Zr3In2Ga3 (P-6m2)

Zr3In2Ga3 was modelled from Sc3In2Ga3 (P-6m2; itself made from InGa3 by substitution) by replacing Sc by Zr.

We optimised the atoms and lattice with plane-wave LDA in GPAW, keeping the symmetry. For comparison we relaxed it with the machine-learned potential PET-OMat-S.

Computing times, on virtual CPUs of a shared server
Method | k-points | One run
LDA (GPAW) | 8×8×9 | 2.7 min on 2 CPUs
PET-OMat-S | n/a | under 1 s on 1 CPU
One run is the wall time to compute the 8-atom cell from scratch, at fixed geometry with those k-points, plus any analysis of its bands, orbitals and charges, which differs between methods.

The density of states is a broadened average over interpolated bands, and can be 20% or more from the value at the Fermi level itself.

The crystal is hexagonal (P-6m2). Its primitive cell in JSON:
{"lattice_angstrom": [[0.0, 5.3963, 3.1156], [0.0, -5.3963, 3.1156], [4.6455, 0.0, 0.0]], "species": ["Zr", "Zr", "Zr", "Ga", "Ga", "Ga", "In", "In"], "fractional": [[0.6774, 0.8387, 0.0], [0.1613, 0.8387, 0.0], [0.1613, 0.3226, 0.0], [0.2946, 0.1473, 0.5], [0.8527, 0.1473, 0.5], [0.8527, 0.7054, 0.5], [0.6667, 0.3333, 0.0], [0.3333, 0.6667, 0.5]]}

Formation energy (eV/atom): LDA gives −0.349, PET-OMat-S gives −0.278
Volume per atom (Å³): LDA gives 19.53, PET-OMat-S gives 21.42
Bulk modulus (GPa): PET-OMat-S gives 72
Density of states at E_F (states/eV per atom): LDA gives 0.59

It has no band gap in LDA, and the states at the Fermi level are mainly Zr d.

At 0 K, PET-OMat-S finds no imaginary vibration in a supercell of 64 atoms.